Relaxed structures: Ga3As2Sb

In Ga3As2Sb, every As atom was replaced by N or P. Each began in the structure of Ga3As2Sb, and the atoms and the lattice relaxed within its symmetry.

Ga3N2Sb (P3m1), unstable to distortion according to a learned potential, relaxed in PBEsol (VASP):
{"group": "P3m1", "cell": {"a": 3.161, "c": 11.086}, "sites": [["Ga", "1a", 0, 0, 0.8706], ["Ga", "1b", "1/3", "2/3", 0.3457], ["Ga", "1c", "2/3", "1/3", 0.1085], ["N", "1a", 0, 0, 0.0507], ["N", "1c", "2/3", "1/3", 0.2844], ["Sb", "1b", "1/3", "2/3", 0.5902]]}

Ga3N2Sb (P3m1), unstable to distortion according to a learned potential, relaxed in LDA (GPAW):
{"group": "P3m1", "cell": {"a": 3.163, "c": 11.021}, "sites": [["Ga", "1a", 0, 0, 0.8674], ["Ga", "1b", "1/3", "2/3", 0.3483], ["Ga", "1c", "2/3", "1/3", 0.1082], ["N", "1a", 0, 0, 0.0485], ["N", "1c", "2/3", "1/3", 0.2857], ["Sb", "1b", "1/3", "2/3", 0.5919]]}

Ga3P2Sb (P3m1), relaxed in LDA (GPAW):
{"group": "P3m1", "cell": {"a": 3.987, "c": 9.793}, "sites": [["Ga", "1a", 0, 0, 0.7705], ["Ga", "1b", "1/3", "2/3", 0.3976], ["Ga", "1c", "2/3", "1/3", 0.0832], ["P", "1a", 0, 0, 0.0099], ["P", "1c", "2/3", "1/3", 0.3245], ["Sb", "1b", "1/3", "2/3", 0.6642]]}

Ga3P2Sb (P3m1), relaxed in r2SCAN (GPAW):
{"group": "P3m1", "cell": {"a": 4.024, "c": 9.885}, "sites": [["Ga", "1a", 0, 0, 0.7699], ["Ga", "1b", "1/3", "2/3", 0.3985], ["Ga", "1c", "2/3", "1/3", 0.0832], ["P", "1a", 0, 0, 0.0091], ["P", "1c", "2/3", "1/3", 0.324], ["Sb", "1b", "1/3", "2/3", 0.6652]]}

Ga3P2Sb (P3m1), held on the lattice of Ga3As2Sb, relaxed in PBEsol (VASP):
{"group": "P3m1", "cell": {"a": 4.116, "c": 10.086}, "sites": [["Ga", "1a", 0, 0, 0.7721], ["Ga", "1b", "1/3", "2/3", 0.3961], ["Ga", "1c", "2/3", "1/3", 0.0833], ["P", "1a", 0, 0, 0.0093], ["P", "1c", "2/3", "1/3", 0.3232], ["Sb", "1b", "1/3", "2/3", 0.666]]}

Ga3P2Sb (P3m1), held on the lattice of Ga3As2Sb, relaxed in LDA (GPAW):
{"group": "P3m1", "cell": {"a": 4.087, "c": 10.002}, "sites": [["Ga", "1a", 0, 0, 0.77], ["Ga", "1b", "1/3", "2/3", 0.3978], ["Ga", "1c", "2/3", "1/3", 0.0832], ["P", "1a", 0, 0, 0.0091], ["P", "1c", "2/3", "1/3", 0.3241], ["Sb", "1b", "1/3", "2/3", 0.6659]]}
